Relaxed structures: Ba4B2N4O

In Ba4B2N4O, one Ba atom in 16 (10-fold site) was replaced by Rb, Sr or Cs. All runs used one cell of 44 atoms, in which the atoms and the lattice relaxed.

Ba4B2N4O (Cmce), relaxed in r2SCAN:
{"group": "Cmce", "cell": {"a": 15.812, "b": 7.296, "c": 7.323}, "sites": [["B", "8d", 0.1377, 0, 0.5], ["Ba", "8d", 0.174, 0, 0], ["Ba", "8f", 0, 0.1937, 0.6935], ["N", "16g", 0.1342, 0.1299, 0.3711], ["O", "4a", 0, 0, 0]]}

Ba4B2N4O (Cmce), relaxed in PBEsol:
{"group": "Cmce", "cell": {"a": 15.623, "b": 7.21, "c": 7.237}, "sites": [["B", "8d", 0.138, 0, 0.5], ["Ba", "8d", 0.1738, 0, 0], ["Ba", "8f", 0, 0.192, 0.3081], ["N", "16g", 0.1341, 0.132, 0.6311], ["O", "4a", 0, 0, 0]]}

Rb substituting for Ba (10-fold site) in Ba4B2N4O (Cmce), 1 in 16, relaxed in r2SCAN:
44
Lattice="7.9481 -3.6351 0.004 0.0016 7.2656 7.2953 -0.006 -7.2915 7.3211" pbc="T T T"
Rb 7.94 -2.247 2.258
N 5.723 -4.62 2.741
N 2.169 -0.988 2.749
Ba 5.218 -0.056 3.627
Ba 2.754 -3.653 3.667
B 5.716 -3.655 3.67
B 2.226 -0.015 3.669
N 5.755 -2.725 4.633
N 2.22 0.921 4.627
Ba 0.004 -1.388 5.036
Ba 0.006 2.213 5.844
Ba -0.005 -5.05 5.949
N 5.883 -6.313 6.343
N 2.075 -2.681 6.341
N 5.826 0.921 6.368
N 2.127 4.572 6.369
B 5.69 -7.25 7.282
Ba 5.206 -3.673 7.327
B 2.249 -3.62 7.279
O 0.023 -0.025 7.31
Ba 2.772 -0.01 7.3
B 5.771 -0.025 7.311
B 2.177 3.623 7.31
Ba 5.2 3.675 7.337
Ba 2.709 -7.28 7.397
N 5.595 -8.191 8.223
N 2.332 -4.56 8.224
N 5.823 -0.97 8.26
N 2.114 2.672 8.251
Ba 0.012 -2.295 8.718
Ba 7.925 1.442 8.724
Ba 0.002 1.389 9.546
N 5.844 -4.592 10.023
N 2.148 -0.958 10.006
Ba 2.734 -3.713 10.942
O 0.013 -3.59 11.009
B 5.753 -3.645 10.965
B 2.193 -0.015 10.956
Ba 5.182 -0.027 10.976
O 7.931 -0.023 10.97
N 5.795 -2.696 11.91
N 2.121 0.929 11.903
Ba 7.942 -5.041 12.359
O 7.913 -3.701 14.551

Rb substituting for Ba (10-fold site) in Ba4B2N4O (Cmce), 1 in 16, relaxed in PBEsol:
44
Lattice="7.8566 -3.5926 0.0076 0.0024 7.1753 7.2042 -0.0015 -7.2037 7.2326" pbc="T T T"
Rb 7.85 -2.233 2.245
N 5.66 -4.582 2.694
N 2.148 -0.991 2.697
Ba 2.723 -3.608 3.624
B 5.648 -3.613 3.628
Ba 5.16 -0.054 3.584
B 2.206 -0.015 3.623
N 5.689 -2.679 4.597
N 2.193 0.924 4.587
Ba 0.006 -1.357 4.96
Ba 0.005 2.196 5.787
Ba 7.853 -8.569 5.897
N 2.053 -2.633 6.247
N 5.813 -6.222 6.251
N 5.758 0.927 6.278
N 2.095 4.527 6.271
B 5.625 -7.162 7.196
B 2.23 -3.577 7.189
Ba 5.15 -3.631 7.239
O 0.026 -0.029 7.221
Ba 2.739 -0.012 7.21
B 5.702 -0.024 7.224
B 2.157 3.576 7.218
Ba 5.145 3.619 7.249
Ba 2.681 -7.193 7.305
N 5.545 -8.107 8.144
N 2.308 -4.521 8.138
N 5.768 -0.974 8.176
N 2.091 2.622 8.166
Ba 0.015 -2.28 8.597
Ba 7.84 1.405 8.608
Ba 0.006 1.356 9.443
N 5.783 -4.557 9.889
N 2.126 -0.966 9.869
Ba 2.703 -3.666 10.811
B 5.685 -3.606 10.836
B 2.177 -0.02 10.823
Ba 5.131 -0.027 10.842
O 7.843 -0.026 10.841
O 0.018 -3.55 10.875
N 5.735 -2.655 11.785
N 2.097 0.929 11.774
Ba 7.856 -4.97 12.197
O 7.827 -3.661 14.378

Sr substituting for Ba (10-fold site) in Ba4B2N4O (Cmce), 1 in 16, relaxed in r2SCAN:
44
Lattice="7.9047 -3.6791 -0.0256 -0.0616 7.2763 7.3005 0.0148 -7.2749 7.299" pbc="T T T"
O 0.023 0.031 0.057
Sr -0.004 1.465 2.183
N 5.931 -4.546 2.678
N 2.227 -0.981 2.663
B 5.768 -3.608 3.62
Ba 5.117 -0.07 3.59
O 7.85 -0.097 3.587
B 2.119 -0.007 3.574
O 0.021 -3.629 3.655
Ba 2.782 -3.641 3.675
N 1.932 0.939 4.503
N 5.681 -2.694 4.594
Ba 7.885 -5.084 5.038
Ba 7.843 -1.444 5.844
Ba 0.01 -5.051 5.898
N 5.714 0.919 6.332
N 5.724 -6.384 6.355
N 2.129 -2.712 6.389
N 2.024 4.564 6.358
Ba 2.755 -7.266 7.288
B 5.752 -7.34 7.292
B 2.14 -3.659 7.337
Ba 5.125 -3.656 7.291
O 7.871 -3.672 7.272
Ba 2.714 -0.007 7.285
B 5.682 -0.023 7.283
B 2.141 3.618 7.3
Ba 5.121 3.615 7.323
N 5.915 -8.283 8.23
N 5.749 -0.967 8.23
N 2.148 2.672 8.248
N 2.024 -4.609 8.273
Ba 7.88 -5.912 8.695
Ba -0.015 5.063 8.716
Ba -0.019 1.419 9.538
N 5.76 -4.62 9.986
N 2.119 -0.96 10.001
Ba 2.704 -3.675 10.948
B 5.689 -3.669 10.925
B 2.14 -0.015 10.949
Ba 5.115 -0.048 10.921
N 5.733 -2.72 11.868
N 2.051 0.933 11.889
Ba 7.851 -5.1 12.345

Sr substituting for Ba (10-fold site) in Ba4B2N4O (Cmce), 1 in 16, relaxed in PBEsol:
44
Lattice="7.7928 -3.6023 -0.0067 -0.0112 7.194 7.2147 0.0008 -7.1894 7.2101" pbc="T T T"
O 0.011 0.031 0.059
Sr 7.789 -2.163 2.169
N 5.756 -4.527 2.639
N 2.123 -0.957 2.63
O 0.013 -3.589 3.609
Ba 2.731 -3.601 3.611
B 5.684 -3.563 3.574
O 7.771 -0.054 3.568
B 2.111 0.018 3.555
Ba 5.072 -0.031 3.584
N 5.701 -2.624 4.535
N 2.005 0.964 4.506
Ba 0.002 -1.377 4.988
Ba 0.004 -4.979 5.837
Ba 7.778 -1.378 5.81
N 5.67 -6.265 6.282
N 2.131 -2.663 6.289
N 5.689 0.95 6.261
N 2.062 4.545 6.269
Ba 2.699 -7.173 7.219
B 5.661 -7.221 7.228
B 2.124 -3.613 7.241
Ba 5.076 -3.586 7.201
O 7.78 -3.596 7.2
Ba 2.7 0.004 7.212
B 5.627 0.001 7.213
B 2.152 3.592 7.215
Ba 5.09 3.603 7.235
N 5.801 -8.168 8.174
N 1.979 -4.562 8.184
N 5.676 -0.95 8.161
N 2.12 2.641 8.165
Ba 7.776 -5.818 8.596
Ba 0.006 4.991 8.599
Ba -0.003 1.39 9.436
N 5.667 -4.553 9.859
N 2.078 -0.95 9.873
Ba 2.686 -3.62 10.807
B 5.627 -3.601 10.808
B 2.143 -0.001 10.823
Ba 5.077 -0.009 10.818
N 5.712 -2.652 11.757
N 2.088 0.952 11.77
Ba 7.776 -4.991 12.205

Cs substituting for Ba (10-fold site) in Ba4B2N4O (Cmce), 1 in 16, relaxed in r2SCAN:
44
Lattice="7.9857 -3.6377 0.0019 0.0019 7.2757 7.3066 -0.0123 -7.3056 7.3364" pbc="T T T"
Cs 7.972 -2.264 2.279
N 5.702 -4.645 2.77
N 2.184 -1.014 2.783
Ba 5.24 -0.026 3.643
Ba 2.748 -3.657 3.671
B 5.696 -3.689 3.711
B 2.271 -0.046 3.707
N 5.748 -2.752 4.668
N 2.289 0.904 4.652
Ba -0.002 -1.391 5.042
Ba 7.973 -8.687 5.936
Ba 0.008 2.211 5.863
N 5.969 -6.33 6.359
N 2.02 -2.699 6.355
N 5.859 0.924 6.369
N 2.153 4.586 6.372
B 5.7 -7.256 7.291
Ba 5.234 -3.691 7.347
B 2.274 -3.629 7.287
O 0.039 -0.023 7.321
Ba 2.784 -0.015 7.312
B 5.803 -0.023 7.312
B 2.175 3.637 7.314
Ba 5.204 3.676 7.322
Ba 2.726 -7.311 7.413
N 5.504 -8.19 8.223
N 2.448 -4.557 8.23
N 2.082 2.682 8.25
N 5.869 -0.965 8.263
Ba 0.024 -2.277 8.72
Ba 7.945 1.437 8.737
Ba -0.002 1.39 9.556
N 5.906 -4.592 10.043
N 2.17 -0.953 10.017
Ba 2.759 -3.694 10.973
B 5.783 -3.644 10.981
B 2.201 -0.011 10.969
Ba 5.203 -0.024 10.992
O 7.952 -0.024 10.977
O 0.027 -3.557 11.054
N 5.791 -2.695 11.926
N 2.114 0.929 11.919
Ba -0.003 -1.393 12.363
O 7.919 -3.727 14.536

Cs substituting for Ba (10-fold site) in Ba4B2N4O (Cmce), 1 in 16, relaxed in PBEsol:
44
Lattice="7.889 -3.5951 0.0059 0.0015 7.1814 7.2114 -0.0085 -7.2201 7.25" pbc="T T T"
Cs 7.879 -2.252 2.266
N 5.639 -4.605 2.72
N 2.164 -1.017 2.729
Ba 2.716 -3.615 3.633
Ba 5.177 -0.034 3.597
B 5.627 -3.645 3.665
B 2.247 -0.046 3.659
N 5.679 -2.704 4.627
N 2.256 0.907 4.61
Ba -0.002 -1.361 4.966
Ba 0.007 2.188 5.803
Ba 7.876 -8.573 5.884
N 5.888 -6.238 6.267
N 2.002 -2.65 6.26
N 5.792 0.925 6.277
N 2.114 4.54 6.274
B 5.631 -7.171 7.205
B 2.25 -3.586 7.197
O 0.04 -0.031 7.232
Ba 2.749 -0.022 7.22
B 5.732 -0.026 7.224
B 2.151 3.587 7.22
Ba 5.143 3.617 7.238
Ba 2.697 -7.224 7.32
Ba 5.173 -3.651 7.261
N 5.458 -8.112 8.143
N 2.409 -4.52 8.145
N 5.808 -0.973 8.178
N 2.06 2.629 8.162
Ba 0.024 -2.269 8.6
Ba 7.856 1.398 8.621
Ba 0.002 1.353 9.452
N 5.834 -4.562 9.906
N 2.142 -0.967 9.88
Ba 2.726 -3.656 10.842
B 5.71 -3.61 10.849
B 2.18 -0.021 10.836
O 7.858 -0.032 10.847
O 0.029 -3.524 10.916
Ba 5.145 -0.033 10.854
N 5.73 -2.658 11.799
N 2.086 0.924 11.79
Ba -0.004 -1.373 12.2
O 7.828 -3.69 14.365
